Orthorhombic La2PtAlSn2 from first principles

La2PtAlSn2 was derived from La2PtAlSi2 (Imm2; itself made from LaAlSi by substitution) by replacing Si by Sn.

Method
VASP relaxed the cell in PBE, with PBE PAW potentials (Al, Sn_d, La, Pt), a 500 eV cutoff, Gaussian smearing of 0.1 eV. A copy was also relaxed with the machine-learned potential PET-OMAD-S.

Computing times, on virtual CPUs of a shared server
Method | k-points | One run
PBE (VASP) | 8×8×8 | 3.2 min on 4 CPUs
PET-OMAD-S | n/a | under 1 s on 1 CPU
One run is the wall time to compute the 6-atom cell from scratch, at fixed geometry with those k-points, plus any analysis of its bands, orbitals and charges, which differs between methods.

The density of states is a broadened average over interpolated bands, and can be 20% or more from the value at the Fermi level itself.

Properties
Property | PBE | PET-OMAD-S
Formation energy (eV/atom) | −0.786 | −0.810
Volume per atom (Å³) | 26.89 | 25.90
Density of states at E_F (states/eV per atom) | 0.68 | n/a
Highest phonon at Γ (cm⁻¹) | n/a | 345

It has no band gap in PBE.

Stability
At 0 K, local-orbital PBE in the program CP2K finds it unstable, with imaginary vibration at the zone centre (down to 30i cm⁻¹).

Structure
The crystal is orthorhombic (Imm2). Its primitive cell in fractional coordinates:
a, b, c = 4.447, 4.445, 8.747 Å; α, β, γ = 104.72°, 75.27°, 90°
Al 0.2057 0.2943 0.5886
Sn 0.0431 0.4569 0.9139
Sn 0.7922 0.2078 0.4157
La 0.6219 0.8781 0.7562
La 0.3838 0.6162 0.2324
Pt 0.9534 0.0466 0.0932